Relaxed structures: ZrNbW2N4

One point defect at a time was put into ZrNbW2N4: N vacancy (next to 3 W and 3 Zr); W-on-Nb antisite. The perfect cell has 32 atoms. Its lattice was held, and the atoms relaxed.

ZrNbW2N4 (P-6m2), relaxed in r2SCAN:
{"group": "P-6m2", "cell": {"a": 2.943, "c": 11.387}, "sites": [["N", "2i", "2/3", "1/3", 0.1425], ["N", "2i", "2/3", "1/3", 0.374], ["Nb", "1b", 0, 0, 0.5], ["W", "2h", "1/3", "2/3", 0.2534], ["Zr", "1a", 0, 0, 0]]}

ZrNbW2N4 (P-6m2), relaxed in PBEsol:
{"group": "P-6m2", "cell": {"a": 2.938, "c": 11.215}, "sites": [["N", "2i", "2/3", "1/3", 0.1414], ["N", "2i", "2/3", "1/3", 0.3746], ["Nb", "1b", 0, 0, 0.5], ["W", "2h", "1/3", "2/3", 0.2529], ["Zr", "1a", 0, 0, 0]]}

ZrNbW2N4 (P-6m2), relaxed in r2SCAN+SOC:
{"group": "P-6m2", "cell": {"a": 2.942, "c": 11.388}, "sites": [["N", "2i", "2/3", "1/3", 0.1426], ["N", "2i", "2/3", "1/3", 0.3741], ["Nb", "1b", 0, 0, 0.5], ["W", "2h", "1/3", "2/3", 0.2534], ["Zr", "1a", 0, 0, 0]]}

A neutral N vacancy (next to 3 W and 3 Zr) in ZrNbW2N4 (P-6m2), 32-atom cell, relaxed in r2SCAN:
{"group": "P3m1", "cell": {"a": 5.885, "c": 11.387}, "sites": [["N", "1a", 0, 0, 0.3641], ["N", "1a", 0, 0, 0.6263], ["N", "1a", 0, 0, 0.8589], ["N", "3d", 0.0036, 0.5018, 0.1414], ["N", "3d", 0.0048, 0.5024, 0.3754], ["N", "3d", 0.5, 0, 0.6266], ["N", "3d", 0.5007, 0.0014, 0.8589], ["Nb", "1c", "2/3", "1/3", 0.4979], ["Nb", "3d", 0.1669, 0.3337, 0.4984], ["W", "1b", "1/3", "2/3", 0.256], ["W", "1b", "1/3", "2/3", 0.7479], ["W", "3d", 0.3334, 0.1667, 0.7471], ["W", "3d", 0.3335, 0.1668, 0.2482], ["Zr", "1c", "2/3", "1/3", 0.0039], ["Zr", "3d", 0.1661, 0.3323, 0.0052]]}

A neutral N vacancy (next to 3 W and 3 Zr) in ZrNbW2N4 (P-6m2), 32-atom cell, relaxed in PBEsol:
{"group": "P3m1", "cell": {"a": 5.875, "c": 11.215}, "sites": [["N", "1b", "1/3", "2/3", 0.3644], ["N", "1b", "1/3", "2/3", 0.6255], ["N", "1b", "1/3", "2/3", 0.8606], ["N", "3d", 0.3315, 0.1657, 0.8604], ["N", "3d", 0.3331, 0.1666, 0.6259], ["N", "3d", 0.3369, 0.1684, 0.1403], ["N", "3d", 0.339, 0.1695, 0.3753], ["Nb", "1a", 0, 0, 0.4975], ["Nb", "3d", 0.5001, 0.0001, 0.4984], ["W", "1c", "2/3", "1/3", 0.2553], ["W", "1c", "2/3", "1/3", 0.7485], ["W", "3d", 0.166, 0.3319, 0.2483], ["W", "3d", 0.1667, 0.3334, 0.7476], ["Zr", "1a", 0, 0, 0.0039], ["Zr", "3d", 0.0006, 0.5003, 0.0048]]}

A neutral N vacancy (next to 3 W and 3 Zr) in ZrNbW2N4 (P-6m2), 32-atom cell, relaxed in r2SCAN+SOC:
{"group": "P3m1", "cell": {"a": 5.885, "c": 11.388}, "sites": [["N", "1a", 0, 0, 0.3643], ["N", "1a", 0, 0, 0.6264], ["N", "1a", 0, 0, 0.859], ["N", "3d", 0.0033, 0.5017, 0.1413], ["N", "3d", 0.0049, 0.5024, 0.3753], ["N", "3d", 0.5, 0, 0.6266], ["N", "3d", 0.5007, 0.0014, 0.8591], ["Nb", "1c", "2/3", "1/3", 0.4979], ["Nb", "3d", 0.1668, 0.3337, 0.4984], ["W", "1b", "1/3", "2/3", 0.2558], ["W", "1b", "1/3", "2/3", 0.7479], ["W", "3d", 0.3334, 0.1667, 0.7472], ["W", "3d", 0.3337, 0.1668, 0.2483], ["Zr", "1c", "2/3", "1/3", 0.0037], ["Zr", "3d", 0.1662, 0.3324, 0.0051]]}

A neutral W-on-Nb antisite in ZrNbW2N4 (P-6m2), 32-atom cell, relaxed in r2SCAN:
{"group": "P-6m2", "cell": {"a": 5.885, "c": 11.387}, "sites": [["N", "2h", "1/3", "2/3", 0.1424], ["N", "2h", "1/3", "2/3", 0.3744], ["N", "6n", 0.3262, 0.1631, 0.3764], ["N", "6n", 0.3334, 0.1667, 0.143], ["Nb", "3k", 0.5002, 0.0005, 0.5], ["W", "1b", 0, 0, 0.5], ["W", "2i", "2/3", "1/3", 0.2534], ["W", "6n", 0.167, 0.334, 0.2532], ["Zr", "1a", 0, 0, 0], ["Zr", "3j", 0.5001, 0.0002, 0]]}

A neutral W-on-Nb antisite in ZrNbW2N4 (P-6m2), 32-atom cell, relaxed in PBEsol:
{"group": "P-6m2", "cell": {"a": 5.875, "c": 11.215}, "sites": [["N", "2h", "1/3", "2/3", 0.141], ["N", "2h", "1/3", "2/3", 0.3745], ["N", "6n", 0.3261, 0.1631, 0.3764], ["N", "6n", 0.3334, 0.1667, 0.1416], ["Nb", "3k", 0.5001, 0.0002, 0.5], ["W", "1b", 0, 0, 0.5], ["W", "2i", "2/3", "1/3", 0.2528], ["W", "6n", 0.167, 0.3341, 0.2525], ["Zr", "1a", 0, 0, 0], ["Zr", "3j", 0.5001, 0.0002, 0]]}

A neutral W-on-Nb antisite in ZrNbW2N4 (P-6m2), 32-atom cell, relaxed in r2SCAN+SOC:
{"group": "P-6m2", "cell": {"a": 5.885, "c": 11.388}, "sites": [["N", "2h", "1/3", "2/3", 0.1422], ["N", "2h", "1/3", "2/3", 0.3743], ["N", "6n", 0.3258, 0.1629, 0.3763], ["N", "6n", 0.3335, 0.1667, 0.1428], ["Nb", "3k", 0.5002, 0.0004, 0.5], ["W", "1b", 0, 0, 0.5], ["W", "2i", "2/3", "1/3", 0.2533], ["W", "6n", 0.167, 0.3341, 0.253], ["Zr", "1a", 0, 0, 0], ["Zr", "3j", 0.5001, 0.0002, 0]]}
